Relaxed structures: Fe6CoSi

Biaxial strain was applied to Fe6CoSi in the (110) plane. Positive strain is tensile. Indices refer to the conventional cell of the ordered crystal (P4/mmm). The atoms and the rest of the lattice relaxed, so that the only stress is the imposed one.

Fe6CoSi (P4/mmm), +0.5% biaxial strain in the (110) plane, spin-polarized, relaxed in PBEsol (VASP):
{"group": "Cmmm", "cell": {"a": 5.539, "b": 5.601, "c": 5.576}, "sites": [["Co", "2d", 0, 0, 0.5], ["Fe", "2a", 0, 0, 0], ["Fe", "2c", 0, 0.5, 0.5], ["Fe", "8m", 0.25, 0.25, 0.2501], ["Si", "2b", 0, 0.5, 0]]}

Fe6CoSi (P4/mmm), +1% biaxial strain in the (110) plane, spin-polarized, relaxed in PBEsol (VASP):
{"group": "Cmmm", "cell": {"a": 5.505, "b": 5.629, "c": 5.604}, "sites": [["Co", "2d", 0, 0, 0.5], ["Fe", "2a", 0, 0, 0], ["Fe", "2c", 0, 0.5, 0.5], ["Fe", "8m", 0.25, 0.25, 0.2503], ["Si", "2b", 0, 0.5, 0]]}

Fe6CoSi (P4/mmm), +1.5% biaxial strain in the (110) plane, spin-polarized, relaxed in PBEsol (VASP):
{"group": "Cmmm", "cell": {"a": 5.473, "b": 5.657, "c": 5.631}, "sites": [["Co", "2d", 0, 0, 0.5], ["Fe", "2a", 0, 0, 0], ["Fe", "2c", 0, 0.5, 0.5], ["Fe", "8m", 0.25, 0.25, 0.2505], ["Si", "2b", 0, 0.5, 0]]}

Fe6CoSi (P4/mmm), +1.5% biaxial strain in the (110) plane, other dimensions held, spin-polarized, relaxed in PBEsol (VASP):
{"group": "Cmmm", "cell": {"a": 5.573, "b": 5.657, "c": 5.631}, "sites": [["Co", "2d", 0, 0, 0.5], ["Fe", "2a", 0, 0, 0], ["Fe", "2c", 0, 0.5, 0.5], ["Fe", "8m", 0.25, 0.25, 0.2507], ["Si", "2b", 0, 0.5, 0]]}
